Relaxed structures: HfRu3C

Biaxial strain was applied to HfRu3C in the (110) plane. Positive strain is tensile. Indices refer to the conventional cell of the ordered crystal (Pm-3m). The atoms and the rest of the lattice relaxed, so that the only stress is the imposed one.

HfRu3C (Pm-3m), relaxed in r2SCAN (VASP):
{"group": "Pm-3m", "cell": {"a": 4.059}, "sites": [["C", "1b", 0.5, 0.5, 0.5], ["Hf", "1a", 0, 0, 0], ["Ru", "3c", 0, 0.5, 0.5]]}

HfRu3C (Pm-3m), relaxed in PBEsol (VASP):
{"group": "Pm-3m", "cell": {"a": 4.036}, "sites": [["C", "1b", 0.5, 0.5, 0.5], ["Hf", "1a", 0, 0, 0], ["Ru", "3c", 0, 0.5, 0.5]]}

HfRu3C (Pm-3m), relaxed in WC (GPAW):
{"group": "Pm-3m", "cell": {"a": 4.047}, "sites": [["C", "1b", 0.5, 0.5, 0.5], ["Hf", "1a", 0, 0, 0], ["Ru", "3c", 0, 0.5, 0.5]]}

HfRu3C (Pm-3m), relaxed in OFR2 (VASP):
{"group": "Pm-3m", "cell": {"a": 4.049}, "sites": [["C", "1b", 0.5, 0.5, 0.5], ["Hf", "1a", 0, 0, 0], ["Ru", "3c", 0, 0.5, 0.5]]}

HfRu3C (Pm-3m), -1.6% biaxial strain in the (110) plane, relaxed in r2SCAN (VASP):
{"group": "Cmmm", "cell": {"a": 5.649, "b": 5.807, "c": 3.994}, "sites": [["C", "2c", 0, 0.5, 0.5], ["Hf", "2a", 0, 0, 0], ["Ru", "2b", 0, 0.5, 0], ["Ru", "4f", 0.25, 0.25, 0.5]]}

HfRu3C (Pm-3m), -1.6% biaxial strain in the (110) plane, relaxed in PBEsol (VASP):
{"group": "Cmmm", "cell": {"a": 5.616, "b": 5.774, "c": 3.971}, "sites": [["C", "2c", 0, 0.5, 0.5], ["Hf", "2a", 0, 0, 0], ["Ru", "2b", 0, 0.5, 0], ["Ru", "4f", 0.25, 0.25, 0.5]]}

HfRu3C (Pm-3m), -1.6% biaxial strain in the (110) plane, relaxed in OFR2 (VASP):
{"group": "Cmmm", "cell": {"a": 5.634, "b": 5.793, "c": 3.984}, "sites": [["C", "2c", 0, 0.5, 0.5], ["Hf", "2a", 0, 0, 0], ["Ru", "2b", 0, 0.5, 0], ["Ru", "4f", 0.25, 0.25, 0.5]]}

HfRu3C (Pm-3m), -0.8% biaxial strain in the (110) plane, relaxed in r2SCAN (VASP):
{"group": "Cmmm", "cell": {"a": 5.695, "b": 5.773, "c": 4.027}, "sites": [["C", "2c", 0, 0.5, 0.5], ["Hf", "2a", 0, 0, 0], ["Ru", "2b", 0, 0.5, 0], ["Ru", "4f", 0.25, 0.25, 0.5]]}

HfRu3C (Pm-3m), -0.8% biaxial strain in the (110) plane, relaxed in PBEsol (VASP):
{"group": "Cmmm", "cell": {"a": 5.662, "b": 5.74, "c": 4.004}, "sites": [["C", "2c", 0, 0.5, 0.5], ["Hf", "2a", 0, 0, 0], ["Ru", "2b", 0, 0.5, 0], ["Ru", "4f", 0.25, 0.25, 0.5]]}

HfRu3C (Pm-3m), -0.8% biaxial strain in the (110) plane, relaxed in OFR2 (VASP):
{"group": "Cmmm", "cell": {"a": 5.68, "b": 5.758, "c": 4.016}, "sites": [["C", "2c", 0, 0.5, 0.5], ["Hf", "2a", 0, 0, 0], ["Ru", "2b", 0, 0.5, 0], ["Ru", "4f", 0.25, 0.25, 0.5]]}

HfRu3C (Pm-3m), +0.8% biaxial strain in the (110) plane, relaxed in r2SCAN (VASP):
{"group": "Cmmm", "cell": {"a": 5.711, "b": 5.787, "c": 4.092}, "sites": [["C", "2c", 0, 0.5, 0.5], ["Hf", "2a", 0, 0, 0], ["Ru", "2b", 0, 0.5, 0], ["Ru", "4f", 0.25, 0.25, 0.5]]}

HfRu3C (Pm-3m), +0.8% biaxial strain in the (110) plane, relaxed in PBEsol (VASP):
{"group": "Cmmm", "cell": {"a": 5.678, "b": 5.753, "c": 4.068}, "sites": [["C", "2c", 0, 0.5, 0.5], ["Hf", "2a", 0, 0, 0], ["Ru", "2b", 0, 0.5, 0], ["Ru", "4f", 0.25, 0.25, 0.5]]}

HfRu3C (Pm-3m), +0.8% biaxial strain in the (110) plane, relaxed in OFR2 (VASP):
{"group": "Cmmm", "cell": {"a": 5.696, "b": 5.772, "c": 4.081}, "sites": [["C", "2c", 0, 0.5, 0.5], ["Hf", "2a", 0, 0, 0], ["Ru", "2b", 0, 0.5, 0], ["Ru", "4f", 0.25, 0.25, 0.5]]}

HfRu3C (Pm-3m), +1.6% biaxial strain in the (110) plane, relaxed in r2SCAN (VASP):
{"group": "Cmmm", "cell": {"a": 5.682, "b": 5.833, "c": 4.124}, "sites": [["C", "2c", 0, 0.5, 0.5], ["Hf", "2a", 0, 0, 0], ["Ru", "2b", 0, 0.5, 0], ["Ru", "4f", 0.25, 0.25, 0.5]]}

HfRu3C (Pm-3m), +1.6% biaxial strain in the (110) plane, relaxed in PBEsol (VASP):
{"group": "Cmmm", "cell": {"a": 5.649, "b": 5.799, "c": 4.101}, "sites": [["C", "2c", 0, 0.5, 0.5], ["Hf", "2a", 0, 0, 0], ["Ru", "2b", 0, 0.5, 0], ["Ru", "4f", 0.25, 0.25, 0.5]]}

HfRu3C (Pm-3m), +1.6% biaxial strain in the (110) plane, relaxed in WC (GPAW):
{"group": "Cmmm", "cell": {"a": 5.665, "b": 5.815, "c": 4.112}, "sites": [["C", "2c", 0, 0.5, 0.5], ["Hf", "2a", 0, 0, 0], ["Ru", "2b", 0, 0.5, 0], ["Ru", "4f", 0.25, 0.25, 0.5]]}

HfRu3C (Pm-3m), +1.6% biaxial strain in the (110) plane, relaxed in OFR2 (VASP):
{"group": "Cmmm", "cell": {"a": 5.667, "b": 5.818, "c": 4.114}, "sites": [["C", "2c", 0, 0.5, 0.5], ["Hf", "2a", 0, 0, 0], ["Ru", "2b", 0, 0.5, 0], ["Ru", "4f", 0.25, 0.25, 0.5]]}

HfRu3C (Pm-3m), +1.6% biaxial strain in the (110) plane, other dimensions held, relaxed in r2SCAN (VASP):
{"group": "Cmmm", "cell": {"a": 5.741, "b": 5.833, "c": 4.124}, "sites": [["C", "2c", 0, 0.5, 0.5], ["Hf", "2a", 0, 0, 0], ["Ru", "2b", 0, 0.5, 0], ["Ru", "4f", 0.25, 0.25, 0.5]]}

HfRu3C (Pm-3m), +1.6% biaxial strain in the (110) plane, other dimensions held, relaxed in PBEsol (VASP):
{"group": "Cmmm", "cell": {"a": 5.708, "b": 5.799, "c": 4.101}, "sites": [["C", "2c", 0, 0.5, 0.5], ["Hf", "2a", 0, 0, 0], ["Ru", "2b", 0, 0.5, 0], ["Ru", "4f", 0.25, 0.25, 0.5]]}

HfRu3C (Pm-3m), +1.6% biaxial strain in the (110) plane, other dimensions held, relaxed in OFR2 (VASP):
{"group": "Cmmm", "cell": {"a": 5.726, "b": 5.818, "c": 4.114}, "sites": [["C", "2c", 0, 0.5, 0.5], ["Hf", "2a", 0, 0, 0], ["Ru", "2b", 0, 0.5, 0], ["Ru", "4f", 0.25, 0.25, 0.5]]}
